Relaxed structures: Cu3CS4

A uniaxial stress strained Cu3CS4 along [001]. Positive strain is tensile. Indices refer to the conventional cell of the ordered crystal (I-42m). The atoms and the rest of the lattice relaxed, so that the only stress is the imposed one.

Cu3CS4 (I-42m), relaxed in r2SCAN+D3(BJ)-ATM:
{"group": "I-42m", "cell": {"a": 5.004, "c": 9.686}, "sites": [["C", "2b", 0, 0, 0.5], ["Cu", "2a", 0, 0, 0], ["Cu", "4d", 0, 0.5, 0.25], ["S", "8i", 0.213, 0.213, 0.6116]]}

Cu3CS4 (I-42m), relaxed in HISS:
{"group": "I-42m", "cell": {"a": 5.056, "c": 9.654}, "sites": [["C", "2b", 0, 0, 0.5], ["Cu", "2a", 0, 0, 0], ["Cu", "4d", 0, 0.5, 0.25], ["S", "8i", 0.2075, 0.2075, 0.6099]]}

Cu3CS4 (I-42m), -1% uniaxial strain along [001], relaxed in r2SCAN:
{"group": "I-42m", "cell": {"a": 5.045, "c": 9.618}, "sites": [["C", "2b", 0, 0, 0.5], ["Cu", "2a", 0, 0, 0], ["Cu", "4d", 0, 0.5, 0.25], ["S", "8i", 0.2123, 0.2123, 0.6119]]}

Cu3CS4 (I-42m), -1% uniaxial strain along [001], relaxed in PBEsol:
{"group": "I-42m", "cell": {"a": 4.993, "c": 9.577}, "sites": [["C", "2b", 0, 0, 0.5], ["Cu", "2a", 0, 0, 0], ["Cu", "4d", 0, 0.5, 0.25], ["S", "8i", 0.2137, 0.2137, 0.612]]}

Cu3CS4 (I-42m), -1% uniaxial strain along [001], relaxed in r2SCAN+D3(BJ)-ATM:
{"group": "I-42m", "cell": {"a": 5.024, "c": 9.589}, "sites": [["C", "2b", 0, 0, 0.5], ["Cu", "2a", 0, 0, 0], ["Cu", "4d", 0, 0.5, 0.25], ["S", "8i", 0.2127, 0.2127, 0.612]]}

Cu3CS4 (I-42m), -1% uniaxial strain along [001], relaxed in HISS:
{"group": "I-42m", "cell": {"a": 5.074, "c": 9.558}, "sites": [["C", "2b", 0, 0, 0.5], ["Cu", "2a", 0, 0, 0], ["Cu", "4d", 0, 0.5, 0.25], ["S", "8i", 0.2072, 0.2072, 0.6104]]}

Cu3CS4 (I-42m), -1% uniaxial strain along [001], relaxed in HSE06:
{"group": "I-42m", "cell": {"a": 5.086, "c": 9.608}, "sites": [["C", "2b", 0, 0, 0.5], ["Cu", "2a", 0, 0, 0], ["Cu", "4d", 0, 0.5, 0.25], ["S", "8i", 0.2084, 0.2084, 0.6107]]}

Cu3CS4 (I-42m), -0.5% uniaxial strain along [001], relaxed in r2SCAN:
{"group": "I-42m", "cell": {"a": 5.036, "c": 9.666}, "sites": [["C", "2b", 0, 0, 0.5], ["Cu", "2a", 0, 0, 0], ["Cu", "4d", 0, 0.5, 0.25], ["S", "8i", 0.2125, 0.2125, 0.6117]]}

Cu3CS4 (I-42m), -0.5% uniaxial strain along [001], relaxed in PBEsol:
{"group": "I-42m", "cell": {"a": 4.983, "c": 9.626}, "sites": [["C", "2b", 0, 0, 0.5], ["Cu", "2a", 0, 0, 0], ["Cu", "4d", 0, 0.5, 0.25], ["S", "8i", 0.2139, 0.2139, 0.6119]]}

Cu3CS4 (I-42m), -0.5% uniaxial strain along [001], relaxed in r2SCAN+D3(BJ)-ATM:
{"group": "I-42m", "cell": {"a": 5.014, "c": 9.637}, "sites": [["C", "2b", 0, 0, 0.5], ["Cu", "2a", 0, 0, 0], ["Cu", "4d", 0, 0.5, 0.25], ["S", "8i", 0.2129, 0.2129, 0.6118]]}

Cu3CS4 (I-42m), -0.5% uniaxial strain along [001], relaxed in HISS:
{"group": "I-42m", "cell": {"a": 5.065, "c": 9.606}, "sites": [["C", "2b", 0, 0, 0.5], ["Cu", "2a", 0, 0, 0], ["Cu", "4d", 0, 0.5, 0.25], ["S", "8i", 0.2074, 0.2074, 0.6102]]}

Cu3CS4 (I-42m), -0.5% uniaxial strain along [001], relaxed in HSE06:
{"group": "I-42m", "cell": {"a": 5.077, "c": 9.657}, "sites": [["C", "2b", 0, 0, 0.5], ["Cu", "2a", 0, 0, 0], ["Cu", "4d", 0, 0.5, 0.25], ["S", "8i", 0.2085, 0.2085, 0.6105]]}

Cu3CS4 (I-42m), +0.5% uniaxial strain along [001], relaxed in r2SCAN:
{"group": "I-42m", "cell": {"a": 5.016, "c": 9.764}, "sites": [["C", "2b", 0, 0, 0.5], ["Cu", "2a", 0, 0, 0], ["Cu", "4d", 0, 0.5, 0.25], ["S", "8i", 0.2128, 0.2128, 0.6114]]}

Cu3CS4 (I-42m), +0.5% uniaxial strain along [001], relaxed in PBEsol:
{"group": "I-42m", "cell": {"a": 4.964, "c": 9.722}, "sites": [["C", "2b", 0, 0, 0.5], ["Cu", "2a", 0, 0, 0], ["Cu", "4d", 0, 0.5, 0.25], ["S", "8i", 0.2142, 0.2142, 0.6116]]}

Cu3CS4 (I-42m), +0.5% uniaxial strain along [001], relaxed in r2SCAN+D3(BJ)-ATM:
{"group": "I-42m", "cell": {"a": 4.995, "c": 9.734}, "sites": [["C", "2b", 0, 0, 0.5], ["Cu", "2a", 0, 0, 0], ["Cu", "4d", 0, 0.5, 0.25], ["S", "8i", 0.2132, 0.2132, 0.6115]]}

Cu3CS4 (I-42m), +0.5% uniaxial strain along [001], relaxed in HISS:
{"group": "I-42m", "cell": {"a": 5.047, "c": 9.702}, "sites": [["C", "2b", 0, 0, 0.5], ["Cu", "2a", 0, 0, 0], ["Cu", "4d", 0, 0.5, 0.25], ["S", "8i", 0.2077, 0.2077, 0.6097]]}

Cu3CS4 (I-42m), +0.5% uniaxial strain along [001], relaxed in HSE06:
{"group": "I-42m", "cell": {"a": 5.058, "c": 9.754}, "sites": [["C", "2b", 0, 0, 0.5], ["Cu", "2a", 0, 0, 0], ["Cu", "4d", 0, 0.5, 0.25], ["S", "8i", 0.2088, 0.2088, 0.6101]]}

Cu3CS4 (I-42m), +1% uniaxial strain along [001], relaxed in r2SCAN:
{"group": "I-42m", "cell": {"a": 5.007, "c": 9.812}, "sites": [["C", "2b", 0, 0, 0.5], ["Cu", "2a", 0, 0, 0], ["Cu", "4d", 0, 0.5, 0.25], ["S", "8i", 0.213, 0.213, 0.6112]]}

Cu3CS4 (I-42m), +1% uniaxial strain along [001], relaxed in PBEsol:
{"group": "I-42m", "cell": {"a": 4.954, "c": 9.771}, "sites": [["C", "2b", 0, 0, 0.5], ["Cu", "2a", 0, 0, 0], ["Cu", "4d", 0, 0.5, 0.25], ["S", "8i", 0.2144, 0.2144, 0.6114]]}

Cu3CS4 (I-42m), +1% uniaxial strain along [001], relaxed in r2SCAN+D3(BJ)-ATM:
{"group": "I-42m", "cell": {"a": 4.985, "c": 9.782}, "sites": [["C", "2b", 0, 0, 0.5], ["Cu", "2a", 0, 0, 0], ["Cu", "4d", 0, 0.5, 0.25], ["S", "8i", 0.2134, 0.2134, 0.6113]]}

Cu3CS4 (I-42m), +1% uniaxial strain along [001], relaxed in HISS:
{"group": "I-42m", "cell": {"a": 5.038, "c": 9.751}, "sites": [["C", "2b", 0, 0, 0.5], ["Cu", "2a", 0, 0, 0], ["Cu", "4d", 0, 0.5, 0.25], ["S", "8i", 0.2078, 0.2078, 0.6095]]}

Cu3CS4 (I-42m), +1% uniaxial strain along [001], relaxed in HSE06:
{"group": "I-42m", "cell": {"a": 5.049, "c": 9.802}, "sites": [["C", "2b", 0, 0, 0.5], ["Cu", "2a", 0, 0, 0], ["Cu", "4d", 0, 0.5, 0.25], ["S", "8i", 0.209, 0.209, 0.6098]]}

Cu3CS4 (I-42m), +1% uniaxial strain along [001], other dimensions held, relaxed in r2SCAN:
{"group": "I-42m", "cell": {"a": 5.026, "c": 9.812}, "sites": [["C", "2b", 0, 0, 0.5], ["Cu", "2a", 0, 0, 0], ["Cu", "4d", 0, 0.5, 0.25], ["S", "8i", 0.2127, 0.2127, 0.6112]]}

Cu3CS4 (I-42m), +1% uniaxial strain along [001], other dimensions held, relaxed in PBEsol:
{"group": "I-42m", "cell": {"a": 4.973, "c": 9.771}, "sites": [["C", "2b", 0, 0, 0.5], ["Cu", "2a", 0, 0, 0], ["Cu", "4d", 0, 0.5, 0.25], ["S", "8i", 0.2141, 0.2141, 0.6114]]}

Cu3CS4 (I-42m), +1% uniaxial strain along [001], other dimensions held, relaxed in r2SCAN+D3(BJ)-ATM:
{"group": "I-42m", "cell": {"a": 5.004, "c": 9.782}, "sites": [["C", "2b", 0, 0, 0.5], ["Cu", "2a", 0, 0, 0], ["Cu", "4d", 0, 0.5, 0.25], ["S", "8i", 0.2131, 0.2131, 0.6113]]}

Cu3CS4 (I-42m), +1% uniaxial strain along [001], other dimensions held, relaxed in HISS:
{"group": "I-42m", "cell": {"a": 5.056, "c": 9.751}, "sites": [["C", "2b", 0, 0, 0.5], ["Cu", "2a", 0, 0, 0], ["Cu", "4d", 0, 0.5, 0.25], ["S", "8i", 0.2075, 0.2075, 0.6095]]}

Cu3CS4 (I-42m), +1% uniaxial strain along [001], other dimensions held, relaxed in HSE06:
{"group": "I-42m", "cell": {"a": 5.068, "c": 9.802}, "sites": [["C", "2b", 0, 0, 0.5], ["Cu", "2a", 0, 0, 0], ["Cu", "4d", 0, 0.5, 0.25], ["S", "8i", 0.2086, 0.2086, 0.6099]]}
